Relaxed structures from a DFT study of interstitial Cr in AlF3 (R-3c)

They can include metastable forms and reference structures, such as a clean host or a free molecule. Learned potentials proposed many of the starting structures, and made any amorphous part.

A periodic cell (Al16CrF48, charge +4, atomic moments summing to 1.9 μB), relaxed in r2SCAN:
65
Lattice="-4.884 -8.4593 0 -9.768 0 0 -4.884 -2.8198 -8.323" pbc="T T T"
F -8.954 -7.091 -7.355
F -11.437 -5.621 -7.363
F -8.926 -4.207 -7.364
F -14.151 -9.881 -7.285
F -9.358 -9.828 -7.291
F -16.148 -8.192 -7.287
F -13.689 -7.312 -7.294
F -13.609 -3.9 -7.283
F -6.35 -3.191 -7.282
F -11.283 -8.161 -7.174
F -6.836 -5.685 -7.182
F -11.208 -3.071 -7.185
Al -14.663 -8.46 -6.308
Al -9.75 -8.424 -6.275
Al -12.195 -4.262 -6.272
Al -7.377 -4.232 -6.278
F -15.596 -9.601 -5.252
F -8.278 -8.785 -5.273
F -13.2 -8.708 -5.264
F -15.179 -7.07 -5.265
F -13.236 -5.378 -5.285
F -7.799 -2.775 -5.272
F -10.179 -7.097 -5.177
F -8.308 -5.263 -5.176
F -10.829 -4.559 -5.179
F -10.606 -9.826 -5.108
F -5.742 -4.283 -5.085
F -12.958 -2.818 -5.097
Al -12.423 -9.805 -4.169
Al -16.944 -9.736 -4.166
Al -14.613 -5.847 -4.171
Al -9.774 -5.64 -4.11
Cr -4.892 -2.819 -4.106
F -4.291 -4.237 -3.229
F -6.378 -2.564 -3.181
F -3.94 -1.65 -3.179
F -11.762 -8.521 -3.148
F -6.829 -8.404 -3.132
F -13.635 -6.817 -3.14
F -8.742 -6.732 -3.135
F -11.231 -5.986 -3.131
F -6.28 -5.929 -3.138
F -9.345 -4.201 -3.136
F -11.273 -2.477 -3.132
F -8.857 -1.706 -3.126
Al -7.334 -7.053 -2.073
Al -12.217 -7.046 -2.075
Al -9.772 -2.825 -2.069
F -8.364 -8.188 -1.043
F -13.206 -8.125 -1.041
F -5.912 -7.372 -1.027
F -10.794 -7.292 -1.044
F -7.835 -5.699 -1.042
F -12.69 -5.587 -1.05
F -10.699 -3.938 -1.046
F -8.269 -3.148 -1.049
F -10.208 -1.436 -1.022
F -5.847 -4.016 -0.917
F -3.381 -3.056 -0.914
F -5.442 -1.392 -0.914
Al -4.894 -2.822 -0.069
Al -14.656 -8.461 -0.042
Al -9.838 -8.33 -0.043
Al -7.411 -4.351 -0.043
Al -12.079 -4.242 -0.044

A periodic cell (Al16CrF48, charge +2, atomic moments summing to 3.6 μB), relaxed in r2SCAN:
65
Lattice="-4.884 -8.4593 0 -9.768 0 0 -4.884 -2.8198 -8.323" pbc="T T T"
Al -14.656 -11.275 -8.319
Al -17.08 -7.09 -8.312
Al -12.195 -7.056 -8.317
F -14.18 -9.895 -7.267
F -9.292 -9.863 -7.299
F -16.091 -8.169 -7.296
F -11.184 -8.138 -7.31
F -13.649 -7.401 -7.34
F -8.753 -7.352 -7.271
F -6.865 -5.672 -7.257
F -11.774 -5.628 -7.335
F -13.658 -3.909 -7.272
F -8.773 -3.93 -7.26
F -11.202 -3.136 -7.304
F -6.303 -3.1 -7.304
Al -7.279 -4.215 -6.38
Al -14.657 -8.468 -6.28
Al -9.743 -8.475 -6.273
Al -12.186 -4.217 -6.283
F -10.727 -4.59 -5.253
F -15.631 -9.528 -5.199
F -10.767 -9.544 -5.209
F -8.327 -8.791 -5.214
F -13.21 -8.734 -5.226
F -10.199 -7.079 -5.218
F -15.06 -7.029 -5.246
F -13.137 -5.329 -5.222
F -5.883 -4.557 -5.185
F -12.609 -2.839 -5.21
F -7.7 -2.834 -5.177
F -8.244 -5.236 -5.031
Al -17.087 -9.871 -4.199
Al -12.213 -9.734 -4.196
Al -14.51 -5.701 -4.2
Al -9.889 -5.716 -4.167
Cr -7.348 -4.22 -3.492
F -6.273 -5.987 -3.15
F -8.729 -1.794 -3.157
F -3.883 -1.755 -3.15
F -11.728 -8.452 -3.096
F -6.903 -8.458 -3.142
F -13.625 -6.775 -3.113
F -8.747 -6.664 -3.115
F -11.257 -5.962 -3.105
F -9.422 -4.22 -3.134
F -4.477 -4.243 -3.141
F -11.215 -2.466 -3.114
F -6.341 -2.517 -3.095
Al -12.2 -7.06 -2.028
Al -7.319 -7.131 -2.048
Al -9.836 -2.764 -2.039
Al -4.779 -2.808 -2.038
F -5.851 -7.377 -1.063
F -7.703 -5.619 -1.128
F -5.889 -3.899 -1.104
F -8.313 -3.197 -1.139
F -13.173 -8.174 -1.036
F -8.315 -8.159 -1.014
F -10.737 -7.355 -1.039
F -12.671 -5.651 -1.032
F -10.766 -3.902 -1.027
F -3.389 -3.148 -1.021
F -10.202 -1.382 -1.022
F -5.291 -1.412 -1.049
Al -14.605 -8.436 -0.002

A periodic cell (Al16CrF48, atomic moments summing to 3.5 μB), relaxed in r2SCAN:
65
Lattice="-4.884 -8.4593 0 -9.768 0 0 -4.884 -2.8198 -8.323" pbc="T T T"
Al -14.664 -11.243 -8.311
Al -7.329 -7.048 -8.298
Al -4.918 -2.867 -8.263
F -14.235 -9.809 -7.296
F -11.219 -8.156 -7.339
F -16.089 -8.115 -7.274
F -8.802 -7.468 -7.335
F -13.648 -7.347 -7.33
F -6.873 -5.663 -7.27
F -11.754 -5.631 -7.319
F -13.647 -3.953 -7.262
F -8.826 -3.904 -7.338
F -11.217 -3.127 -7.283
F -9.354 -9.923 -7.247
F -6.342 -3.218 -7.236
Al -9.803 -8.493 -6.256
Al -12.192 -4.23 -6.255
Al -14.64 -8.394 -6.244
Al -7.489 -4.287 -6.224
F -8.703 -5.759 -5.56
F -8.013 -2.405 -5.374
F -10.786 -9.576 -5.224
F -15.638 -9.471 -5.194
F -8.363 -8.783 -5.194
F -10.463 -7.214 -5.151
F -15.067 -6.949 -5.24
F -13.049 -5.387 -5.171
F -10.787 -4.548 -5.192
F -12.625 -2.812 -5.223
F -13.21 -8.519 -5.15
F -5.513 -4.389 -4.968
Al -9.871 -5.777 -4.255
Al -17.083 -9.861 -4.196
Al -12.252 -9.726 -4.215
Al -14.46 -5.66 -4.126
Cr -7.311 -4.247 -3.698
F -8.73 -6.709 -3.161
F -9.345 -4.254 -3.186
F -11.18 -2.488 -3.164
F -6.242 -2.393 -3.154
F -11.748 -8.454 -3.065
F -6.893 -8.482 -3.115
F -13.593 -6.792 -3.092
F -6.173 -6.077 -3.077
F -11.205 -5.982 -3.089
F -3.827 -1.757 -3.12
F -8.745 -1.717 -3.092
F -4.312 -4.286 -2.946
Al -7.311 -7.096 -2.071
Al -9.797 -2.803 -2.085
Al -4.818 -2.786 -2.052
Al -12.202 -7.065 -2.015
F -8.356 -8.109 -1.05
F -7.725 -5.626 -1.101
F -10.783 -3.903 -1.068
F -5.9 -3.852 -1.072
F -8.337 -3.175 -1.092
F -5.317 -1.367 -1.065
F -13.227 -8.138 -0.987
F -5.914 -7.427 -0.993
F -10.769 -7.349 -1.011
F -12.633 -5.634 -1.03
F -3.434 -3.096 -0.966
F -10.211 -1.428 -1.026
Al -7.317 -4.223 -0.015

A periodic cell (Al16CrF48, charge -2, atomic moments summing to 3.3 μB), relaxed in r2SCAN:
65
Lattice="-4.884 -8.4593 0 -9.768 0 0 -4.884 -2.8198 -8.323" pbc="T T T"
Al -7.352 -7.044 -8.292
Al -9.81 -2.905 -8.298
Al -19.441 -11.204 -8.243
Al -12.222 -7.047 -8.248
F -12.344 -9.805 -7.504
F -9.207 -9.734 -7.321
F -13.687 -7.461 -7.27
F -8.788 -7.325 -7.324
F -6.939 -5.57 -7.334
F -8.826 -4.034 -7.324
F -11.254 -3.265 -7.282
F -14.587 -9.972 -7.172
F -11.091 -7.922 -7.19
F -11.824 -5.661 -7.191
F -13.583 -3.875 -7.229
F -16.156 -8.056 -7.131
F -6.028 -3.076 -7.018
Al -14.691 -8.518 -6.17
Al -9.677 -8.358 -6.188
Al -12.212 -4.258 -6.163
Al -12.074 -10.382 -5.956
Al -7.6 -4.667 -5.895
F -10.646 -9.558 -5.334
F -13.19 -8.959 -5.348
F -7.966 -6.312 -5.282
F -8.299 -8.825 -5.155
F -5.854 -4.789 -5.184
F -14.969 -7.162 -5.069
F -10.195 -7.046 -5.105
F -13.201 -5.333 -5.135
F -10.81 -4.595 -5.144
F -12.624 -2.838 -5.127
F -15.687 -9.552 -5.048
Al -9.567 -5.594 -4.182
Al -14.611 -5.708 -4.077
Cr -8.16 -3.171 -4.094
Al -2.473 -1.435 -4.055
F -11.623 -8.398 -3.074
F -11.096 -5.9 -3.083
F -4.429 -4.282 -3.069
F -3.951 -1.763 -3.109
F -6.942 -8.488 -3.02
F -13.58 -6.713 -3.047
F -8.743 -6.678 -2.983
F -6.266 -6.049 -3.033
F -6.372 -2.715 -3.025
F -11.329 -2.511 -2.931
F -8.987 -1.692 -2.895
F -9.39 -4.194 -2.767
Al -12.081 -7.092 -2.122
Al -4.953 -2.855 -2.072
Al -7.325 -7.063 -1.969
Al -9.873 -2.718 -1.837
F -7.716 -5.545 -1.076
F -3.465 -3.175 -1.061
F -8.387 -8.182 -1.036
F -13.168 -8.121 -0.994
F -10.737 -7.374 -0.966
F -5.843 -7.4 -1.013
F -12.555 -5.651 -1.01
F -5.369 -1.445 -1.043
F -10.77 -3.891 -0.873
F -5.88 -3.904 -0.936
F -8.374 -3.074 -0.852
F -10.313 -1.359 -0.812

A periodic cell (Al16CrF48, charge -4, atomic moments summing to 3.2 μB), relaxed in r2SCAN:
65
Lattice="-4.884 -8.4593 0 -9.768 0 0 -4.884 -2.8198 -8.323" pbc="T T T"
Al -14.659 -11.191 -8.312
Al -4.891 -2.798 -8.228
F -8.916 -7.507 -7.651
F -11.238 -8.151 -7.354
F -11.755 -5.631 -7.375
F -14.255 -9.762 -7.26
F -9.474 -9.81 -7.295
F -16.145 -8.143 -7.315
F -13.673 -7.267 -7.272
F -6.997 -5.678 -7.323
F -13.417 -3.782 -7.277
F -8.744 -3.811 -7.341
F -6.264 -3.309 -7.162
F -11.114 -3.112 -7.225
Al -14.683 -8.326 -6.2
Al -9.743 -8.346 -6.194
Al -12.005 -4.283 -6.194
Al -7.431 -4.262 -6.118
F -8.601 -7.058 -5.482
F -8.315 -9.292 -5.386
F -10.543 -4.811 -5.377
F -15.168 -6.961 -5.309
F -13.152 -5.271 -5.267
F -7.872 -2.515 -5.295
F -10.801 -9.452 -5.189
F -13.221 -8.606 -5.182
F -10.799 -7.143 -5.245
F -4.678 -3.123 -5.177
F -15.588 -9.47 -5.144
F -12.076 -3.003 -4.947
Al -4.993 -4.715 -4.64
Al -12.235 -9.737 -4.177
Al -9.588 -6.182 -4.176
Al -12.163 -1.412 -4.13
Cr -7.278 -5.083 -3.853
F -7.001 -8.342 -3.251
F -9.41 -7.775 -3.202
F -13.579 -6.725 -3.171
F -9.428 -3.892 -3.209
F -11.103 -5.953 -3.089
F -6.336 -2.392 -3.096
F -3.83 -1.753 -3.089
F -11.779 -8.465 -3.033
F -4.33 -4.182 -2.985
F -8.751 -1.541 -3.04
F -11.211 -2.178 -2.844
F -6.238 -6.003 -2.474
Al -7.739 -6.971 -2.302
Al -12.249 -6.984 -2.156
Al -4.885 -2.764 -2.077
Al -9.726 -2.727 -2.039
F -12.561 -5.544 -1.153
F -5.92 -3.836 -1.061
F -8.271 -3.148 -1.068
F -8.399 -8.071 -1.029
F -13.238 -8.009 -0.984
F -10.852 -7.342 -0.968
F -10.755 -3.849 -1.015
F -3.45 -3.042 -1.024
F -5.331 -1.357 -1.026
F -6.049 -7.67 -0.917
F -8.006 -5.659 -0.892
F -10.026 -1.492 -0.822
Al -7.345 -4.267 -0.018
Al -2.468 -4.212 -0.04

A periodic cell (Al16CrF48, charge +6, atomic moments summing to 3.7 μB), relaxed in r2SCAN:
65
Lattice="-4.884 -8.4593 0 -9.768 0 0 -4.884 -2.8198 -8.323" pbc="T T T"
Al -4.896 -2.818 -8.307
F -8.95 -7.093 -7.358
F -11.443 -5.622 -7.36
F -8.91 -4.198 -7.37
F -14.138 -9.883 -7.294
F -9.346 -9.815 -7.312
F -16.143 -8.203 -7.294
F -13.683 -7.308 -7.283
F -13.58 -3.888 -7.315
F -6.338 -3.195 -7.273
F -11.276 -8.177 -7.165
F -6.818 -5.68 -7.172
F -11.2 -3.067 -7.151
Al -14.658 -8.47 -6.296
Al -9.736 -8.425 -6.27
Al -12.198 -4.262 -6.262
Al -7.366 -4.235 -6.255
F -15.592 -9.622 -5.256
F -8.268 -8.764 -5.286
F -13.192 -8.709 -5.258
F -15.201 -7.086 -5.261
F -13.256 -5.373 -5.322
F -7.819 -2.787 -5.28
F -10.195 -7.111 -5.162
F -8.319 -5.285 -5.184
F -10.847 -4.561 -5.15
F -10.584 -9.851 -5.122
F -5.779 -4.304 -5.062
F -12.952 -2.811 -5.097
Al -12.424 -9.831 -4.184
Al -16.953 -9.732 -4.191
Al -14.632 -5.83 -4.221
Al -9.765 -5.644 -4.166
Cr -4.881 -2.798 -4.077
F -4.273 -4.221 -3.252
F -13.606 -6.769 -3.174
F -6.4 -2.558 -3.186
F -3.949 -1.609 -3.183
F -11.783 -8.523 -3.139
F -6.837 -8.394 -3.14
F -8.736 -6.709 -3.142
F -11.185 -5.998 -3.113
F -6.248 -5.939 -3.097
F -9.361 -4.212 -3.141
F -11.281 -2.458 -3.109
F -8.869 -1.72 -3.131
Al -12.216 -7.064 -2.102
Al -7.321 -7.041 -2.089
Al -9.794 -2.821 -2.088
F -8.387 -8.163 -1.08
F -13.258 -8.093 -1.061
F -12.664 -5.588 -1.069
F -8.287 -3.168 -1.062
F -5.937 -7.402 -1.004
F -10.831 -7.324 -1.021
F -7.822 -5.703 -1.036
F -10.698 -3.925 -1.039
F -10.18 -1.431 -1.009
F -5.861 -4.016 -0.914
F -3.371 -3.07 -0.919
F -5.444 -1.384 -0.907
Al -4.887 -2.821 -0.081
Al -9.836 -8.35 -0.008
Al -7.4 -4.354 -0.01
Al -12.075 -4.228 -0.009

A periodic cell (Al16CrF48, charge -3, atomic moments summing to 2.5 μB), relaxed in r2SCAN:
65
Lattice="-4.884 -8.4593 0 -9.768 0 0 -4.884 -2.8198 -8.323" pbc="T T T"
Al -7.403 -7.055 -8.302
Al -14.593 -2.812 -8.262
Al -9.819 -2.834 -8.31
Al -12.234 -7.026 -8.245
F -8.747 -3.923 -7.442
F -9.377 -9.801 -7.304
F -13.736 -7.399 -7.303
F -8.83 -7.361 -7.312
F -6.962 -5.636 -7.308
F -14.547 -9.874 -7.191
F -12.236 -9.869 -7.214
F -16.205 -8.087 -7.175
F -11.822 -5.62 -7.239
F -13.551 -3.84 -7.174
F -6.121 -3.371 -7.218
F -11.213 -3.215 -7.243
F -11.145 -7.877 -7.132
Al -14.764 -8.421 -6.193
Al -9.719 -8.407 -6.19
Al -7.322 -4.28 -6.159
Al -12.132 -4.282 -6.12
Al -12.32 -10.142 -5.53
F -13.264 -8.641 -5.269
F -10.698 -9.497 -5.213
F -8.34 -9.003 -5.226
F -7.694 -6.694 -5.182
F -10.693 -4.66 -5.222
F -5.707 -4.664 -5.203
F -15.691 -9.499 -5.058
F -15.033 -7.056 -5.124
F -10.092 -7.054 -5.111
F -13.141 -5.376 -5.116
F -12.559 -2.898 -5.068
Al -9.003 -5.712 -4.561
Cr -8.227 -3.416 -4.164
Al -14.594 -5.674 -4.077
Al -2.469 -1.449 -4.055
F -3.959 -1.768 -3.104
F -6.98 -8.473 -3.042
F -11.708 -8.447 -3.03
F -13.71 -6.788 -3.027
F -8.768 -6.645 -2.981
F -6.27 -5.981 -3.013
F -11.331 -5.862 -3.025
F -4.382 -4.286 -3.03
F -6.391 -2.792 -3.015
F -8.937 -1.811 -2.999
F -11.331 -2.496 -2.934
F -9.38 -4.229 -2.726
Al -12.144 -7.073 -2.139
Al -4.974 -2.851 -2.066
Al -7.337 -7.027 -2.008
Al -9.842 -2.787 -1.902
F -5.374 -1.407 -1.056
F -13.2 -8.121 -0.971
F -8.4 -8.071 -1.023
F -5.894 -7.44 -1.015
F -12.686 -5.668 -0.95
F -7.699 -5.587 -0.987
F -3.499 -3.148 -1.035
F -10.801 -7.351 -0.944
F -10.821 -3.876 -0.877
F -5.867 -3.913 -0.904
F -8.356 -3.07 -0.856
F -10.235 -1.393 -0.921

A periodic cell (Al16CrF48, charge -3, atomic moments summing to 3.9 μB), relaxed in r2SCAN:
65
Lattice="-4.884 -8.4593 0 -9.768 0 0 -4.884 -2.8198 -8.323" pbc="T T T"
Al -7.378 -7.071 -8.281
Al -12.225 -7.026 -8.262
Al -14.632 -2.839 -8.252
Al -9.826 -2.825 -8.312
F -12.187 -9.781 -7.418
F -9.456 -9.758 -7.38
F -8.713 -3.878 -7.441
F -13.734 -7.401 -7.324
F -8.807 -7.34 -7.28
F -6.938 -5.657 -7.276
F -11.896 -5.561 -7.317
F -14.504 -9.875 -7.194
F -16.195 -8.117 -7.168
F -6.164 -3.347 -7.167
F -11.193 -3.201 -7.207
F -11.151 -7.786 -7.068
F -13.564 -3.766 -7.108
Al -14.755 -8.426 -6.19
Al -9.701 -8.398 -6.195
Al -12.125 -4.283 -6.11
Al -7.435 -4.32 -6.103
Al -12.269 -10.148 -5.778
F -10.71 -9.505 -5.276
F -8.342 -9.11 -5.299
F -13.229 -8.703 -5.328
F -10.686 -4.727 -5.244
F -5.763 -4.668 -5.165
F -15.677 -9.506 -5.053
F -14.982 -7.061 -5.132
F -13.155 -5.374 -5.126
F -10.064 -7.119 -5.037
F -7.644 -6.843 -5.049
F -12.509 -2.94 -5.009
Al -8.968 -5.736 -4.623
Al -14.594 -5.671 -4.074
Al -2.471 -1.448 -4.06
Cr -8.035 -3.147 -4.026
F -7.031 -8.461 -3.075
F -3.962 -1.759 -3.099
F -11.716 -8.465 -3
F -13.734 -6.802 -3.018
F -8.779 -6.521 -2.958
F -6.26 -5.971 -3.008
F -11.396 -5.866 -2.999
F -4.367 -4.283 -3.021
F -9.486 -4.186 -2.934
F -6.335 -2.741 -2.939
F -11.379 -2.464 -2.879
F -9.038 -1.676 -2.901
Al -12.18 -7.092 -2.119
Al -7.35 -7.022 -2.039
Al -4.909 -2.853 -2.022
Al -9.882 -2.821 -1.926
F -8.446 -8.051 -1.07
F -5.913 -7.542 -1.084
F -13.225 -8.148 -0.952
F -7.653 -5.57 -1.021
F -8.35 -3.162 -0.974
F -3.45 -3.139 -1.011
F -5.351 -1.419 -1.013
F -10.838 -7.352 -0.914
F -12.719 -5.676 -0.917
F -10.799 -3.955 -0.896
F -5.82 -3.919 -0.876
F -10.232 -1.51 -0.791

A periodic cell (Al16CrF48, charge +1, atomic moments summing to 4.2 μB), relaxed in r2SCAN:
65
Lattice="-4.884 -8.4593 0 -9.768 0 0 -4.884 -2.8198 -8.323" pbc="T T T"
Al -19.51 -11.275 -8.319
Al -14.649 -11.276 -8.318
Al -17.078 -7.066 -8.318
Al -12.196 -7.052 -8.306
F -14.19 -9.873 -7.294
F -9.3 -9.873 -7.295
F -16.084 -8.149 -7.296
F -11.178 -8.133 -7.317
F -13.639 -7.393 -7.316
F -8.754 -7.371 -7.295
F -6.882 -5.653 -7.276
F -11.767 -5.632 -7.314
F -13.641 -3.916 -7.297
F -8.757 -3.894 -7.278
F -6.295 -3.151 -7.277
F -11.201 -3.136 -7.297
Al -14.649 -8.468 -6.274
Al -9.741 -8.469 -6.274
Al -12.195 -4.219 -6.274
Al -7.312 -4.232 -6.286
F -15.633 -9.546 -5.221
F -10.767 -9.526 -5.242
F -13.209 -8.761 -5.228
F -8.316 -8.783 -5.22
F -15.053 -7.052 -5.241
F -10.206 -7.075 -5.23
F -13.171 -5.317 -5.229
F -8.343 -5.288 -5.198
F -10.767 -4.576 -5.24
F -5.883 -4.597 -5.196
F -12.637 -2.825 -5.223
F -7.711 -2.811 -5.197
Al -17.078 -9.872 -4.207
Al -12.199 -9.787 -4.202
Al -14.562 -5.681 -4.2
Al -9.824 -5.687 -4.201
F -6.879 -8.491 -3.135
F -11.764 -8.435 -3.133
F -13.607 -6.735 -3.134
F -8.732 -6.698 -3.137
F -6.23 -6.105 -3.135
F -11.212 -5.988 -3.133
F -9.47 -4.233 -3.134
Cr -7.312 -4.23 -3.135
F -4.468 -4.233 -3.134
F -11.211 -2.479 -3.138
F -6.23 -2.362 -3.138
F -8.729 -1.775 -3.134
F -3.838 -1.732 -3.135
Al -12.195 -7.053 -2.062
Al -7.315 -7.137 -2.068
Al -9.824 -2.778 -2.068
Al -4.794 -2.784 -2.068
F -7.71 -5.653 -1.073
F -5.883 -3.866 -1.074
F -8.344 -3.176 -1.071
F -8.325 -8.161 -1.04
F -13.2 -8.142 -1.048
F -10.75 -7.377 -1.047
F -5.882 -7.397 -1.028
F -12.636 -5.638 -1.047
F -10.768 -3.887 -1.029
F -3.403 -3.147 -1.039
F -10.208 -1.39 -1.042
F -5.286 -1.411 -1.031

A periodic cell (Al16CrF48, charge +3, atomic moments summing to 2.7 μB), relaxed in r2SCAN:
65
Lattice="-4.884 -8.4593 0 -9.768 0 0 -4.884 -2.8198 -8.323" pbc="T T T"
F -8.969 -7.097 -7.36
F -11.434 -5.606 -7.365
F -8.912 -4.218 -7.364
F -14.16 -9.874 -7.276
F -9.375 -9.829 -7.288
F -16.13 -8.186 -7.277
F -13.686 -7.323 -7.281
F -13.598 -3.891 -7.286
F -6.345 -3.206 -7.288
F -11.291 -8.145 -7.186
F -6.843 -5.702 -7.188
F -11.19 -3.071 -7.191
Al -14.657 -8.46 -6.265
Al -9.783 -8.434 -6.247
Al -7.349 -4.253 -6.245
Al -12.186 -4.234 -6.245
F -8.271 -8.76 -5.313
F -13.219 -5.381 -5.307
F -7.827 -2.781 -5.313
F -15.616 -9.588 -5.229
F -13.198 -8.731 -5.238
F -15.152 -7.061 -5.239
F -10.196 -7.077 -5.176
F -8.317 -5.288 -5.174
F -10.803 -4.556 -5.176
F -10.67 -9.712 -5.141
F -5.804 -4.381 -5.134
F -12.848 -2.833 -5.133
Al -12.373 -9.835 -4.151
Al -14.611 -5.793 -4.151
Cr -4.89 -2.82 -4.191
Al -16.99 -9.754 -4.148
Al -9.772 -5.641 -4.109
F -4.32 -4.3 -3.233
F -6.457 -2.577 -3.235
F -3.896 -1.587 -3.231
F -11.775 -8.501 -3.124
F -6.819 -8.404 -3.131
F -13.639 -6.816 -3.137
F -8.755 -6.739 -3.123
F -11.228 -5.974 -3.12
F -6.298 -5.951 -3.127
F -9.332 -4.212 -3.123
F -11.248 -2.479 -3.121
F -8.857 -1.701 -3.131
Al -12.222 -7.051 -2.081
Al -7.328 -7.058 -2.079
Al -9.77 -2.816 -2.08
F -8.35 -8.175 -1.023
F -13.211 -8.117 -1.029
F -5.914 -7.376 -1.019
F -10.793 -7.298 -1.039
F -7.832 -5.696 -1.042
F -12.678 -5.601 -1.032
F -10.698 -3.934 -1.043
F -8.285 -3.146 -1.034
F -10.199 -1.433 -1.018
F -5.861 -4.008 -0.918
F -3.376 -3.071 -0.915
F -5.428 -1.385 -0.917
Al -4.89 -2.821 -0.082
Al -14.657 -8.462 -0.031
Al -9.826 -8.332 -0.036
Al -7.416 -4.342 -0.038
Al -12.077 -4.25 -0.037

A periodic cell (Al16CrF48, charge +5, atomic moments summing to 0.9 μB), relaxed in r2SCAN:
65
Lattice="-4.884 -8.4593 0 -9.768 0 0 -4.884 -2.8198 -8.323" pbc="T T T"
F -8.943 -7.082 -7.366
F -11.436 -5.635 -7.37
F -8.934 -4.203 -7.37
F -14.138 -9.886 -7.304
F -9.35 -9.829 -7.278
F -16.15 -8.2 -7.305
F -13.687 -7.301 -7.309
F -13.609 -3.909 -7.275
F -6.35 -3.185 -7.272
F -11.273 -8.17 -7.178
F -6.83 -5.675 -7.181
F -11.218 -3.074 -7.182
Al -14.657 -8.463 -6.343
Al -9.727 -8.404 -6.302
Al -12.185 -4.297 -6.3
Al -7.399 -4.222 -6.299
F -15.583 -9.609 -5.275
F -8.281 -8.778 -5.259
F -13.197 -8.694 -5.284
F -15.187 -7.08 -5.288
F -7.802 -2.782 -5.258
F -10.177 -7.105 -5.182
F -13.228 -5.36 -5.25
F -8.303 -5.258 -5.18
F -10.835 -4.558 -5.182
F -10.598 -9.892 -5.053
F -5.684 -4.238 -5.044
F -13.033 -2.797 -5.045
Al -12.448 -9.797 -4.191
Al -16.919 -9.71 -4.19
Al -14.609 -5.88 -4.196
Al -9.772 -5.642 -4.128
Cr -4.889 -2.817 -4.033
F -11.768 -8.542 -3.145
F -6.814 -8.393 -3.139
F -13.631 -6.824 -3.144
F -8.731 -6.723 -3.148
F -11.225 -6.003 -3.14
F -6.263 -5.924 -3.145
F -9.357 -4.199 -3.147
F -4.333 -4.206 -3.137
F -6.372 -2.603 -3.136
F -11.29 -2.462 -3.138
F -8.872 -1.704 -3.137
F -3.971 -1.642 -3.135
Al -7.334 -7.056 -2.071
Al -12.219 -7.045 -2.071
Al -9.769 -2.822 -2.07
F -8.378 -8.198 -1.07
F -7.835 -5.705 -1.05
F -12.689 -5.572 -1.069
F -10.693 -3.934 -1.055
F -8.257 -3.152 -1.071
F -13.216 -8.119 -1.035
F -5.915 -7.378 -1.021
F -10.803 -7.292 -1.045
F -10.201 -1.431 -1.02
F -5.84 -4.025 -0.919
F -3.372 -3.045 -0.918
F -5.457 -1.395 -0.918
Al -4.89 -2.82 -0.081
Al -14.656 -8.461 -0.015
Al -9.848 -8.333 -0.046
Al -7.406 -4.361 -0.049
Al -12.067 -4.232 -0.047

A periodic cell (Al16CrF48, charge +5, atomic moments summing to 2.8 μB), relaxed in r2SCAN:
65
Lattice="-4.884 -8.4593 0 -9.768 0 0 -4.884 -2.8198 -8.323" pbc="T T T"
Al -4.895 -2.819 -8.319
F -8.951 -7.093 -7.357
F -11.441 -5.623 -7.363
F -8.919 -4.202 -7.367
F -14.143 -9.878 -7.292
F -9.353 -9.828 -7.289
F -16.14 -8.196 -7.289
F -13.687 -7.304 -7.292
F -13.602 -3.904 -7.295
F -6.352 -3.183 -7.285
F -11.28 -8.17 -7.173
F -6.825 -5.678 -7.176
F -11.208 -3.071 -7.172
Al -14.654 -8.458 -6.303
Al -9.748 -8.423 -6.275
Al -12.193 -4.27 -6.275
Al -7.371 -4.23 -6.272
F -15.589 -9.606 -5.256
F -8.28 -8.777 -5.278
F -13.192 -8.701 -5.259
F -15.177 -7.069 -5.26
F -13.232 -5.364 -5.279
F -7.816 -2.778 -5.284
F -10.19 -7.102 -5.172
F -8.306 -5.272 -5.177
F -10.829 -4.558 -5.17
F -10.619 -9.819 -5.091
F -5.738 -4.284 -5.094
F -12.957 -2.828 -5.101
Al -12.415 -9.812 -4.18
Al -16.943 -9.731 -4.186
Al -14.615 -5.828 -4.189
Al -9.766 -5.645 -4.154
Cr -4.876 -2.808 -4.101
F -4.355 -4.226 -3.177
F -6.414 -2.623 -3.225
F -3.923 -1.656 -3.178
F -11.783 -8.525 -3.121
F -6.834 -8.401 -3.135
F -13.623 -6.789 -3.144
F -8.744 -6.725 -3.14
F -11.209 -5.991 -3.129
F -6.272 -5.939 -3.126
F -9.356 -4.218 -3.136
F -11.27 -2.468 -3.129
F -8.859 -1.72 -3.135
Al -12.218 -7.052 -2.083
Al -7.327 -7.049 -2.083
Al -9.779 -2.821 -2.082
F -8.379 -8.174 -1.066
F -12.663 -5.581 -1.064
F -8.278 -3.162 -1.064
F -13.23 -8.111 -1.038
F -5.917 -7.384 -1.02
F -10.812 -7.307 -1.032
F -7.828 -5.703 -1.043
F -10.697 -3.922 -1.043
F -10.19 -1.423 -1.024
F -5.856 -4.017 -0.914
F -3.37 -3.059 -0.91
F -5.443 -1.388 -0.914
Al -4.89 -2.823 -0.082
Al -9.838 -8.34 -0.021
Al -7.406 -4.353 -0.027
Al -12.072 -4.231 -0.019
